Relaxed structures: TiV2N

Films of TiV2N with (100) faces were cut to different thicknesses. Each has the bulk's composition, and bare surfaces. Indices refer to the conventional cell of the ordered crystal (P4/nmm). The in-plane lattice was held at the bulk's, and all atoms relaxed.

TiV2N (P4/nmm), relaxed in r2SCAN+D3(BJ)-ATM:
{"group": "P4/nmm", "origin": 2, "cell": {"a": 3.013, "c": 10.15}, "sites": [["N", "2c", 0.25, 0.25, 0.1029], ["Ti", "2c", 0.25, 0.25, 0.9006], ["V", "2c", 0.25, 0.25, 0.2937], ["V", "2c", 0.25, 0.25, 0.5737]]}

The (100) surface of TiV2N (P4/nmm), 4.5 Å film, relaxed in r2SCAN:
12
Lattice="3.0214 0 0 0 10.1822 0 0 0 15.9961" pbc="T T F"
N 1.511 9.161 6.518
V 1.511 7.324 6.607
Ti 1.511 0.929 6.65
V 1.511 4.329 6.7
N 0 0.963 7.998
V 0 2.997 7.998
V 0 5.895 7.998
Ti 0 9.057 7.998
Ti 1.511 0.929 9.346
V 1.511 4.329 9.296
V 1.511 7.324 9.389
N 1.511 9.161 9.479

The (100) surface of TiV2N (P4/nmm), 4.5 Å film, relaxed in PBEsol:
12
Lattice="2.996 0 0 0 10.1436 0 0 0 15.9961" pbc="T T F"
N 1.498 9.113 6.521
V 1.498 7.285 6.597
Ti 1.498 0.919 6.655
V 1.498 4.339 6.707
N 0 0.962 7.998
V 0 2.982 7.998
V 0 5.868 7.998
Ti 0 9.035 7.998
Ti 1.498 0.919 9.341
V 1.498 4.339 9.289
V 1.498 7.285 9.399
N 1.498 9.113 9.475

The (100) surface of TiV2N (P4/nmm), 4.5 Å film, relaxed in r2SCAN+D3(BJ)-ATM:
12
Lattice="3.0126 0 0 0 10.1501 0 0 0 15.9961" pbc="T T F"
N 1.506 9.132 6.517
Ti 1.506 0.931 6.649
V 1.506 7.295 6.603
V 1.506 4.313 6.697
N 0 0.961 7.998
V 0 2.989 7.998
V 0 5.879 7.998
Ti 0 9.028 7.998
Ti 1.506 0.931 9.347
V 1.506 4.313 9.299
V 1.506 7.295 9.393
N 1.506 9.132 9.479

The (100) surface of TiV2N (P4/nmm), 6.0 Å film, relaxed in r2SCAN:
16
Lattice="3.0214 0 0 0 10.1822 0 0 0 17.4941" pbc="T T F"
V 1.511 4.255 6.549
V 1.511 7.181 6.545
Ti 1.511 0.822 6.608
N 1.511 9.03 6.612
N 0 0.962 7.899
V 0 2.987 7.879
V 0 5.859 8.021
Ti 0 9.055 8.074
Ti 1.511 1.128 9.42
V 1.511 4.323 9.473
V 1.511 7.195 9.615
N 1.511 9.22 9.595
N 0 1.152 10.882
V 0 3.001 10.949
V 0 5.927 10.945
Ti 0 9.36 10.886

The (100) surface of TiV2N (P4/nmm), 6.0 Å film, relaxed in PBEsol:
16
Lattice="2.996 0 0 0 10.1436 0 0 0 17.4941" pbc="T T F"
V 1.498 7.178 6.536
Ti 1.498 0.831 6.622
V 1.498 4.285 6.588
N 1.498 9.01 6.603
N 0 0.975 7.918
V 0 2.978 7.908
V 0 5.844 8.026
Ti 0 9.041 8.075
Ti 1.498 1.103 9.419
V 1.498 4.299 9.468
V 1.498 7.166 9.586
N 1.498 9.169 9.576
N 0 1.134 10.891
V 0 5.859 10.906
Ti 0 9.313 10.872
V 0 2.965 10.958

The (100) surface of TiV2N (P4/nmm), 6.0 Å film, relaxed in r2SCAN+D3(BJ)-ATM:
16
Lattice="3.0126 0 0 0 10.1501 0 0 0 17.4941" pbc="T T F"
V 1.506 4.244 6.549
V 1.506 7.157 6.54
Ti 1.506 0.826 6.609
N 1.506 9.003 6.61
N 0 0.96 7.904
V 0 2.98 7.883
V 0 5.842 8.022
Ti 0 9.023 8.075
Ti 1.506 1.127 9.419
V 1.506 4.308 9.472
V 1.506 7.17 9.611
N 1.506 9.19 9.59
N 0 1.148 10.884
V 0 5.906 10.945
Ti 0 9.324 10.885
V 0 2.993 10.954

The (100) surface of TiV2N (P4/nmm), 7.5 Å film, relaxed in r2SCAN:
20
Lattice="3.0214 0 0 0 10.1822 0 0 0 18.9921" pbc="T T F"
V 1.511 7.282 6.529
V 1.511 4.245 6.634
N 1.511 9.151 6.559
Ti 1.511 0.949 6.675
V 0 5.909 7.921
N 0 1.005 7.972
V 0 3.019 7.979
Ti 0 9.091 7.964
Ti 1.511 0.994 9.496
V 1.511 4.459 9.496
V 1.511 7.229 9.496
N 1.511 9.142 9.496
N 0 1.005 11.02
V 0 3.019 11.013
Ti 0 9.091 11.028
V 0 5.909 11.071
Ti 1.511 0.949 12.317
V 1.511 4.245 12.358
N 1.511 9.151 12.433
V 1.511 7.282 12.463

The (100) surface of TiV2N (P4/nmm), 7.5 Å film, relaxed in PBEsol:
20
Lattice="2.996 0 0 0 10.1436 0 0 0 18.9921" pbc="T T F"
V 1.498 7.261 6.532
N 1.498 9.109 6.565
Ti 1.498 0.934 6.686
V 1.498 4.291 6.693
V 0 5.873 7.944
N 0 0.996 7.985
V 0 2.988 7.999
Ti 0 9.067 7.986
Ti 1.498 0.978 9.496
V 1.498 4.428 9.496
V 1.498 7.196 9.496
N 1.498 9.097 9.496
N 0 0.996 11.007
V 0 2.988 10.994
V 0 5.873 11.048
Ti 0 9.067 11.006
Ti 1.498 0.934 12.306
V 1.498 4.291 12.299
N 1.498 9.109 12.427
V 1.498 7.261 12.46

The (100) surface of TiV2N (P4/nmm), 7.5 Å film, relaxed in r2SCAN+D3(BJ)-ATM:
20
Lattice="3.0126 0 0 0 10.1501 0 0 0 18.9921" pbc="T T F"
V 1.506 7.254 6.532
V 1.506 4.228 6.634
N 1.506 9.121 6.562
Ti 1.506 0.951 6.676
V 0 5.891 7.926
N 0 1.003 7.975
V 0 3.011 7.984
Ti 0 9.062 7.969
Ti 1.506 0.997 9.496
V 1.506 4.443 9.496
V 1.506 7.204 9.496
N 1.506 9.115 9.496
N 0 1.003 11.017
V 0 3.011 11.008
Ti 0 9.062 11.023
V 0 5.891 11.066
Ti 1.506 0.951 12.316
V 1.506 4.228 12.358
N 1.506 9.121 12.43
V 1.506 7.254 12.46

The (100) surface of TiV2N (P4/nmm), 9.0 Å film, relaxed in r2SCAN:
24
Lattice="3.0214 0 0 0 10.1822 0 0 0 20.4901" pbc="T T F"
Ti 1.511 0.856 6.624
V 1.511 4.225 6.555
V 1.511 7.198 6.553
N 1.511 9.055 6.598
N 0 0.948 7.945
V 0 2.964 7.885
V 0 5.862 7.952
Ti 0 9.053 8.025
Ti 1.511 0.994 9.428
V 1.511 4.347 9.43
V 1.511 7.174 9.534
N 1.511 9.108 9.54
N 0 1.074 10.951
V 0 3.008 10.957
V 0 5.835 11.06
Ti 0 9.188 11.063
Ti 1.511 1.129 12.466
V 1.511 4.32 12.539
N 1.511 9.234 12.545
V 1.511 7.219 12.606
N 0 1.127 13.893
V 0 2.985 13.937
V 0 5.957 13.935
Ti 0 9.326 13.867

The (100) surface of TiV2N (P4/nmm), 9.0 Å film, relaxed in PBEsol:
24
Lattice="2.996 0 0 0 10.1436 0 0 0 20.4901" pbc="T T F"
Ti 1.498 0.866 6.645
V 1.498 4.283 6.626
V 1.498 7.198 6.563
N 1.498 9.038 6.605
V 0 2.951 7.924
N 0 0.958 7.963
V 0 5.836 7.976
Ti 0 9.043 8.039
Ti 1.498 0.984 9.442
V 1.498 4.326 9.441
V 1.498 7.157 9.524
N 1.498 9.076 9.54
N 0 1.067 10.95
V 0 2.987 10.966
V 0 5.818 11.049
Ti 0 9.16 11.048
Ti 1.498 1.1 12.451
V 1.498 4.308 12.514
N 1.498 9.186 12.527
V 1.498 7.193 12.566
Ti 0 9.277 13.845
N 0 1.105 13.885
V 0 2.945 13.927
V 0 5.861 13.864

The (100) surface of TiV2N (P4/nmm), 9.0 Å film, relaxed in r2SCAN+D3(BJ)-ATM:
24
Lattice="3.0126 0 0 0 10.1501 0 0 0 20.4901" pbc="T T F"
Ti 1.506 0.859 6.628
V 1.506 4.211 6.559
V 1.506 7.172 6.556
N 1.506 9.028 6.601
V 0 2.957 7.894
N 0 0.947 7.951
V 0 5.845 7.96
Ti 0 9.024 8.03
Ti 1.506 0.995 9.431
V 1.506 4.334 9.435
V 1.506 7.15 9.536
N 1.506 9.081 9.54
N 0 1.069 10.95
V 0 3 10.955
V 0 5.817 11.056
Ti 0 9.155 11.059
Ti 1.506 1.126 12.46
V 1.506 4.305 12.531
N 1.506 9.203 12.54
V 1.506 7.193 12.596
N 0 1.123 13.889
V 0 2.978 13.934
V 0 5.939 13.931
Ti 0 9.291 13.863
